Relaxed structures: ScNb2O6

A uniaxial stress strained ScNb2O6 along [100]. Positive strain is tensile. Indices refer to the conventional cell of the ordered crystal (P21). On the tetragonal axes of the simpler crystal in which Sc and Nb aren't told apart, [100] is of the type <101>. The atoms and the rest of the lattice relaxed, so that the only stress is the imposed one.

ScNb2O6 (P21), -1% uniaxial strain along [100], relaxed in r2SCAN (VASP):
{"group": "P2_1", "cell": {"a": 5.665, "b": 4.798, "c": 7.889, "beta": 93.98}, "sites": [["Nb", "2a", 0.2466, 0.0079, 0.999], ["Nb", "2a", 0.4147, 0.5057, 0.6638], ["O", "2a", 0.0392, 0.7026, 0.0918], ["O", "2a", 0.1285, 0.3236, 0.5758], ["O", "2a", 0.2285, 0.8062, 0.7814], ["O", "2a", 0.2864, 0.1868, 0.2309], ["O", "2a", 0.3872, 0.7124, 0.4451], ["O", "2a", 0.4549, 0.3048, 0.8988], ["Sc", "2a", 0.081, 0.5053, 0.3343]]}

ScNb2O6 (P21), -1% uniaxial strain along [100], relaxed in PBEsol (VASP):
{"group": "P2_1", "cell": {"a": 5.642, "b": 4.788, "c": 7.841, "beta": 94.24}, "sites": [["Nb", "2a", 0.2466, 0.0084, 0.9998], ["Nb", "2a", 0.4144, 0.5061, 0.6643], ["O", "2a", 0.0396, 0.7035, 0.0919], ["O", "2a", 0.1275, 0.3227, 0.5757], ["O", "2a", 0.2296, 0.8052, 0.7816], ["O", "2a", 0.2854, 0.1881, 0.2317], ["O", "2a", 0.3878, 0.7122, 0.4451], ["O", "2a", 0.4547, 0.3039, 0.899], ["Sc", "2a", 0.0806, 0.5051, 0.3348]]}

ScNb2O6 (P21), +1% uniaxial strain along [100], relaxed in r2SCAN (VASP):
{"group": "P2_1", "cell": {"a": 5.779, "b": 4.73, "c": 7.887, "beta": 94.62}, "sites": [["Nb", "2a", 0.2466, 0.009, 0.999], ["Nb", "2a", 0.4138, 0.504, 0.664], ["O", "2a", 0.0347, 0.7087, 0.0928], ["O", "2a", 0.1327, 0.3187, 0.5745], ["O", "2a", 0.2251, 0.802, 0.782], ["O", "2a", 0.2914, 0.1916, 0.2302], ["O", "2a", 0.3853, 0.7153, 0.4454], ["O", "2a", 0.4587, 0.3004, 0.8985], ["Sc", "2a", 0.0819, 0.5056, 0.3337]]}

ScNb2O6 (P21), +1% uniaxial strain along [100], relaxed in PBEsol (VASP):
{"group": "P2_1", "cell": {"a": 5.756, "b": 4.719, "c": 7.838, "beta": 94.9}, "sites": [["Nb", "2a", 0.2465, 0.0091, 0.9998], ["Nb", "2a", 0.4141, 0.5043, 0.6646], ["O", "2a", 0.0347, 0.71, 0.093], ["O", "2a", 0.1322, 0.3173, 0.5743], ["O", "2a", 0.2261, 0.8007, 0.7822], ["O", "2a", 0.2907, 0.1936, 0.2309], ["O", "2a", 0.3855, 0.7157, 0.4455], ["O", "2a", 0.4589, 0.299, 0.899], ["Sc", "2a", 0.0813, 0.5055, 0.3343]]}

ScNb2O6 (P21), +2% uniaxial strain along [100], relaxed in r2SCAN (VASP):
{"group": "P2_1", "cell": {"a": 5.836, "b": 4.697, "c": 7.884, "beta": 94.92}, "sites": [["Nb", "2a", 0.2466, 0.0096, 0.999], ["Nb", "2a", 0.4134, 0.5031, 0.6641], ["O", "2a", 0.0328, 0.7114, 0.0931], ["O", "2a", 0.1346, 0.3165, 0.5739], ["O", "2a", 0.2237, 0.8002, 0.7821], ["O", "2a", 0.2936, 0.1937, 0.2299], ["O", "2a", 0.3846, 0.7164, 0.4454], ["O", "2a", 0.4602, 0.2986, 0.8985], ["Sc", "2a", 0.0823, 0.5058, 0.3334]]}

ScNb2O6 (P21), +2% uniaxial strain along [100], relaxed in PBEsol (VASP):
{"group": "P2_1", "cell": {"a": 5.813, "b": 4.685, "c": 7.834, "beta": 95.18}, "sites": [["Nb", "2a", 0.2465, 0.0099, 0.9998], ["Nb", "2a", 0.4135, 0.5035, 0.6646], ["O", "2a", 0.0328, 0.7129, 0.0933], ["O", "2a", 0.1341, 0.3148, 0.5737], ["O", "2a", 0.2246, 0.7988, 0.7823], ["O", "2a", 0.2932, 0.1959, 0.2308], ["O", "2a", 0.3848, 0.7167, 0.4455], ["O", "2a", 0.4605, 0.2971, 0.899], ["Sc", "2a", 0.0818, 0.5057, 0.334]]}

ScNb2O6 (P21), +2% uniaxial strain along [100], other dimensions held, relaxed in r2SCAN (VASP):
{"group": "P2_1", "cell": {"a": 5.836, "b": 4.764, "c": 7.889, "beta": 94.41}, "sites": [["Nb", "2a", 0.2465, 0.0095, 0.9986], ["Nb", "2a", 0.4135, 0.503, 0.6641], ["O", "2a", 0.0336, 0.7078, 0.0918], ["O", "2a", 0.1337, 0.3205, 0.5751], ["O", "2a", 0.2258, 0.8037, 0.7814], ["O", "2a", 0.292, 0.1893, 0.2306], ["O", "2a", 0.3865, 0.7134, 0.4449], ["O", "2a", 0.4585, 0.3018, 0.8992], ["Sc", "2a", 0.0826, 0.5062, 0.3333]]}

ScNb2O6 (P21), +2% uniaxial strain along [100], other dimensions held, relaxed in PBEsol (VASP):
{"group": "P2_1", "cell": {"a": 5.813, "b": 4.753, "c": 7.842, "beta": 94.66}, "sites": [["Nb", "2a", 0.2464, 0.0099, 0.9994], ["Nb", "2a", 0.4134, 0.5037, 0.6647], ["O", "2a", 0.0337, 0.709, 0.0918], ["O", "2a", 0.1329, 0.3191, 0.575], ["O", "2a", 0.2269, 0.8025, 0.7815], ["O", "2a", 0.2912, 0.1908, 0.2315], ["O", "2a", 0.387, 0.7133, 0.445], ["O", "2a", 0.4588, 0.3007, 0.8998], ["Sc", "2a", 0.0824, 0.5063, 0.3339]]}
